Relaxed structures: WMo3Te8

In WMo3Te8, one Te atom in 16 (site 3 of 4) was replaced by Cl, As or I. All runs used one cell of 24 atoms, in which the atoms and the lattice relaxed.

I substituting for Te (site 3 of 4) in WMo3Te8 (Pmm2), 1 in 16, relaxed in rVV10:
24
Lattice="-6.241 -3.6053 -0.0008 -6.241 3.6053 -0.0008 -0.0019 0 -14.21" pbc="T T T"
W -4.156 -1.803 -14.207
Mo -7.29 0 -14.208
Mo -1.048 0 -14.206
W -4.156 1.803 -14.207
Te -8.322 -1.803 -12.38
Te -11.445 0 -12.386
Te -5.205 0 -12.386
Te -8.322 1.803 -12.38
I -7.287 0 -8.953
Te -1.03 0 -8.954
Te -4.165 -1.81 -8.934
Te -4.165 1.81 -8.934
Mo -8.338 -1.865 -7.106
Mo -11.458 0 -7.1
Mo -5.153 0 -7.104
Mo -8.338 1.865 -7.106
Te -4.158 -1.8 -5.272
Te -7.287 0 -5.313
Te -1.045 0 -5.255
Te -4.158 1.8 -5.272
Te -8.319 -1.803 -1.827
Te -11.443 0 -1.821
Te -5.203 0 -1.822
Te -8.319 1.803 -1.827
